Relaxed structures: LiAgBi2Se4

In LiAgBi2Se4, every Ag atom was replaced by Na, Cu or Au. Each began in the structure of LiAgBi2Se4, and the atoms and the lattice relaxed within its symmetry.

LiAgBi2Se4 (P2/m), relaxed in PBEsol (VASP):
{"group": "P2/m", "cell": {"a": 6.922, "b": 4.105, "c": 7.108, "beta": 110.28}, "sites": [["Ag", "1f", 0, 0.5, 0.5], ["Bi", "1e", 0.5, 0.5, 0], ["Bi", "1g", 0.5, 0, 0.5], ["Li", "1a", 0, 0, 0], ["Se", "2m", 0.2316, 0, 0.7422], ["Se", "2n", 0.233, 0.5, 0.2438]]}

LiCuBi2Se4 (P2/m), unstable to distortion according to a learned potential, relaxed in PBEsol (VASP):
{"group": "P2/m", "cell": {"a": 6.757, "b": 4.027, "c": 6.996, "beta": 110.2}, "sites": [["Bi", "1e", 0.5, 0.5, 0], ["Bi", "1g", 0.5, 0, 0.5], ["Cu", "1f", 0, 0.5, 0.5], ["Li", "1a", 0, 0, 0], ["Se", "2m", 0.2143, 0, 0.729], ["Se", "2n", 0.2196, 0.5, 0.2486]]}

LiAuBi2Se4 (P2/m), unstable to distortion according to a learned potential, relaxed in PBEsol (VASP):
{"group": "P2/m", "cell": {"a": 6.945, "b": 4.072, "c": 7.174, "beta": 111.8}, "sites": [["Au", "1f", 0, 0.5, 0.5], ["Bi", "1e", 0.5, 0.5, 0], ["Bi", "1g", 0.5, 0, 0.5], ["Li", "1a", 0, 0, 0], ["Se", "2m", 0.2247, 0, 0.7308], ["Se", "2n", 0.2335, 0.5, 0.237]]}

LiAuBi2Se4 (P2/m), held on the lattice of LiAgBi2Se4, relaxed in r2SCAN (VASP):
{"group": "P2/m", "cell": {"a": 7.056, "b": 4.143, "c": 7.173, "beta": 110.06}, "sites": [["Au", "1f", 0, 0.5, 0.5], ["Bi", "1e", 0.5, 0.5, 0], ["Bi", "1g", 0.5, 0, 0.5], ["Li", "1a", 0, 0, 0], ["Se", "2m", 0.2328, 0, 0.7407], ["Se", "2n", 0.2379, 0.5, 0.2457]]}

LiAuBi2Se4 (P2/m), held on the lattice of LiAgBi2Se4, relaxed in PBEsol (VASP):
{"group": "P2/m", "cell": {"a": 6.919, "b": 4.107, "c": 7.105, "beta": 110.25}, "sites": [["Au", "1f", 0, 0.5, 0.5], ["Bi", "1e", 0.5, 0.5, 0], ["Bi", "1g", 0.5, 0, 0.5], ["Li", "1a", 0, 0, 0], ["Se", "2m", 0.2266, 0, 0.7375], ["Se", "2n", 0.232, 0.5, 0.2457]]}
